Relaxed structures: Ti4MnCo5

Films of Ti4MnCo5 with (110) faces were cut to different thicknesses. Each has the bulk's composition, and bare surfaces. The in-plane lattice was held at the bulk's, and all atoms relaxed.

Ti4MnCo5 (P4/mmm), spin-polarized, relaxed in r2SCAN:
{"group": "P4/mmm", "cell": {"a": 2.979, "c": 14.718}, "sites": [["Co", "1d", 0.5, 0.5, 0.5], ["Co", "2h", 0.5, 0.5, 0.099], ["Co", "2h", 0.5, 0.5, 0.2973], ["Mn", "1a", 0, 0, 0], ["Ti", "2g", 0, 0, 0.1935], ["Ti", "2g", 0, 0, 0.3979]]}

The (110) surface of Ti4MnCo5 (P4/mmm), 4.2 Å film, spin-polarized, relaxed in PBEsol:
20
Lattice="14.438 0 0 0 4.1503 0 0 0 15.0752" pbc="T T F"
Ti 2.815 2.075 6.447
Ti 11.622 2.075 6.447
Mn 0 2.075 6.506
Ti 5.746 2.075 6.471
Ti 8.692 2.075 6.471
Co 1.489 0 6.739
Co 4.307 0 6.742
Co 10.131 0 6.742
Co 12.949 0 6.739
Co 7.219 0 6.754
Co 1.489 2.075 8.337
Co 4.307 2.075 8.333
Co 7.219 2.075 8.321
Co 10.131 2.075 8.333
Co 12.949 2.075 8.337
Mn 0 0 8.57
Ti 2.815 0 8.628
Ti 5.746 0 8.604
Ti 8.692 0 8.604
Ti 11.622 0 8.628

The (110) surface of Ti4MnCo5 (P4/mmm), 4.2 Å film, spin-polarized, relaxed in r2SCAN (doubtful):
20
Lattice="14.7176 0 0 0 4.2134 0 0 0 15.0752" pbc="T T F"
Ti 2.934 2.107 6.442
Ti 11.784 2.107 6.442
Mn 0 2.107 6.45
Ti 5.882 2.107 6.452
Ti 8.835 2.107 6.452
Co 1.538 0 6.728
Co 4.415 0 6.738
Co 7.359 0 6.731
Co 10.302 0 6.738
Co 13.18 0 6.728
Co 1.538 2.107 8.348
Co 4.415 2.107 8.337
Co 7.359 2.107 8.344
Co 10.302 2.107 8.337
Co 13.18 2.107 8.348
Mn 0 0 8.625
Ti 2.934 0 8.633
Ti 5.882 0 8.623
Ti 8.835 0 8.623
Ti 11.784 0 8.633

The (110) surface of Ti4MnCo5 (P4/mmm), 6.2 Å film, spin-polarized, relaxed in PBEsol:
30
Lattice="14.438 0 0 0 4.1503 0 0 0 17.1504" pbc="T T F"
Ti 2.792 2.075 6.425
Ti 5.743 2.075 6.434
Ti 8.695 2.075 6.434
Ti 11.646 2.075 6.425
Mn 0 2.075 6.593
Co 1.427 0 6.723
Co 4.306 0 6.688
Co 7.219 0 6.704
Co 10.131 0 6.688
Co 13.011 0 6.723
Mn 0 0 8.575
Ti 2.849 0 8.575
Ti 5.76 0 8.575
Ti 8.678 0 8.575
Ti 11.588 0 8.575
Co 1.505 2.075 8.575
Co 4.353 2.075 8.575
Co 7.219 2.075 8.575
Co 10.085 2.075 8.575
Co 12.933 2.075 8.575
Co 1.427 0 10.427
Co 7.219 0 10.447
Co 13.011 0 10.427
Co 4.306 0 10.463
Co 10.131 0 10.463
Mn 0 2.075 10.558
Ti 2.792 2.075 10.725
Ti 5.743 2.075 10.716
Ti 8.695 2.075 10.716
Ti 11.646 2.075 10.725

The (110) surface of Ti4MnCo5 (P4/mmm), 6.2 Å film, spin-polarized, relaxed in r2SCAN (doubtful):
30
Lattice="14.7176 0 0 0 4.2134 0 0 0 17.1504" pbc="T T F"
Ti 2.909 2.107 6.446
Ti 5.873 2.107 6.414
Ti 8.845 2.107 6.414
Ti 11.808 2.107 6.446
Co 1.461 0 6.584
Co 13.256 0 6.584
Mn 0 2.107 6.579
Co 4.392 0 6.653
Co 7.359 0 6.664
Co 10.326 0 6.653
Mn 0 0 8.575
Ti 2.882 0 8.575
Ti 5.869 0 8.575
Ti 8.848 0 8.575
Ti 11.835 0 8.575
Co 1.523 2.107 8.575
Co 4.396 2.107 8.575
Co 7.359 2.107 8.575
Co 10.322 2.107 8.575
Co 13.195 2.107 8.575
Co 4.392 0 10.498
Co 7.359 0 10.486
Co 10.326 0 10.498
Co 1.461 0 10.566
Co 13.256 0 10.566
Mn 0 2.107 10.571
Ti 2.909 2.107 10.705
Ti 5.873 2.107 10.736
Ti 8.845 2.107 10.736
Ti 11.808 2.107 10.705

The (110) surface of Ti4MnCo5 (P4/mmm), 8.3 Å film, spin-polarized, relaxed in PBEsol:
40
Lattice="14.438 0 0 0 4.1503 0 0 0 19.2256" pbc="T T F"
Ti 2.782 2.075 6.417
Ti 5.743 2.075 6.427
Ti 8.695 2.075 6.427
Ti 11.656 2.075 6.417
Mn 0 2.075 6.556
Co 1.432 0 6.747
Co 4.308 0 6.708
Co 7.219 0 6.725
Co 10.13 0 6.708
Co 13.006 0 6.747
Co 4.321 2.075 8.521
Co 7.219 2.075 8.535
Co 10.117 2.075 8.521
Mn 0 0 8.637
Ti 2.816 0 8.562
Ti 5.75 0 8.562
Ti 8.688 0 8.562
Ti 11.622 0 8.562
Co 1.45 2.075 8.566
Co 12.988 2.075 8.566
Mn 0 2.075 10.589
Co 1.45 0 10.66
Co 4.321 0 10.704
Co 7.219 0 10.691
Co 10.117 0 10.704
Co 12.988 0 10.66
Ti 2.816 2.075 10.663
Ti 5.75 2.075 10.664
Ti 8.688 2.075 10.664
Ti 11.622 2.075 10.663
Co 1.432 2.075 12.479
Co 4.308 2.075 12.518
Co 7.219 2.075 12.5
Co 10.13 2.075 12.518
Co 13.006 2.075 12.479
Mn 0 0 12.67
Ti 2.782 0 12.809
Ti 5.743 0 12.799
Ti 8.695 0 12.799
Ti 11.656 0 12.809

The (110) surface of Ti4MnCo5 (P4/mmm), 8.3 Å film, spin-polarized, relaxed in r2SCAN (doubtful):
40
Lattice="14.7176 0 0 0 4.2134 0 0 0 19.2256" pbc="T T F"
Ti 2.883 2.107 6.412
Ti 5.869 2.107 6.397
Ti 8.849 2.107 6.397
Ti 11.835 2.107 6.412
Mn 0 2.107 6.544
Co 1.466 0 6.608
Co 13.251 0 6.608
Co 4.389 0 6.66
Co 7.359 0 6.675
Co 10.329 0 6.66
Ti 2.865 0 8.548
Ti 11.853 0 8.548
Co 4.39 2.107 8.532
Co 7.359 2.107 8.532
Co 10.327 2.107 8.532
Mn 0 0 8.591
Ti 5.863 0 8.551
Ti 8.855 0 8.551
Co 1.489 2.107 8.559
Co 13.229 2.107 8.559
Mn 0 2.107 10.634
Co 1.489 0 10.666
Co 4.39 0 10.693
Co 7.359 0 10.694
Co 10.327 0 10.693
Co 13.229 0 10.666
Ti 2.865 2.107 10.677
Ti 5.863 2.107 10.675
Ti 8.855 2.107 10.675
Ti 11.853 2.107 10.677
Co 1.466 2.107 12.618
Co 4.389 2.107 12.566
Co 7.359 2.107 12.55
Co 10.329 2.107 12.566
Co 13.251 2.107 12.618
Mn 0 0 12.681
Ti 2.883 0 12.813
Ti 5.869 0 12.828
Ti 8.849 0 12.828
Ti 11.835 0 12.813
